Relaxed structures: HInO2

One point defect at a time was put into HInO2: H vacancy; In vacancy. The perfect cell has 32 atoms. Its lattice was held, and the atoms relaxed.

A neutral H vacancy in HInO2 (Pmn21), 32-atom cell, spin-polarized, relaxed in PBE:
31
Lattice="0 4.6514 5.373 0 -4.6514 5.373 6.6715 -4.6514 0" pbc="T T T"
O 0.007 -0.08 1.931
H 0.006 -0.906 2.548
H 3.33 -0.906 2.548
In 1.668 -3.418 2.662
In 5.002 -3.372 2.657
O 0.019 -2.221 3.396
O 3.316 -2.221 3.396
O 6.654 -2.202 3.397
O 1.668 -4.591 4.647
O 5.008 -4.568 4.616
O 1.668 0.081 4.627
O 5 0.083 4.616
H 5 -3.739 5.23
H 5.008 0.912 5.23
In 3.354 -5.931 5.343
H 1.668 -3.758 5.264
In 6.653 -1.28 5.343
In 0.026 -1.246 5.354
In 3.31 -1.246 5.354
O 5.021 -7.074 6.083
O 1.668 -2.439 6.115
O 4.987 -2.422 6.083
O 1.668 2.176 6.059
O 3.329 -4.731 7.304
O 6.66 -4.726 7.321
O 3.347 -0.075 7.321
H 6.65 -5.564 7.933
H 3.358 -0.912 7.933
In 5.005 -3.372 8.03
In 1.668 -3.374 8.1
O 3.353 -2.202 8.77

A neutral In vacancy in HInO2 (Pmn21), 32-atom cell, spin-polarized, relaxed in PBE:
31
Lattice="0 4.6514 5.373 0 -4.6514 5.373 6.6715 -4.6514 0" pbc="T T T"
O 6.537 -4.741 1.891
In 5.016 -3.438 2.639
H 0.012 -0.821 2.561
H 3.323 -0.821 2.561
In 1.668 -3.394 2.667
O 6.659 -6.927 3.417
O 3.348 -2.275 3.417
O 6.485 -2.082 3.462
O 1.668 -4.596 4.64
O 5.007 -4.568 4.619
O 5 0.083 4.619
O 1.668 -0.061 4.685
H 4.997 -3.724 5.23
H 1.668 0.817 5.199
H 5.01 0.927 5.23
In 6.629 -5.911 5.336
H 1.668 -3.778 5.259
In 3.378 -1.259 5.336
In 3.323 -5.889 5.447
In 0.013 3.414 5.447
O 1.668 -2.397 6.006
O 5.005 -7.112 6.076
O 5.002 -2.461 6.076
O 1.668 2.197 6.081
O 3.47 -4.741 7.264
O 0.03 -0.081 7.288
O 3.305 -0.081 7.288
H 0.033 -0.903 7.911
H 3.302 -0.903 7.911
In 4.991 -3.438 8.012
O 3.523 -2.082 8.835
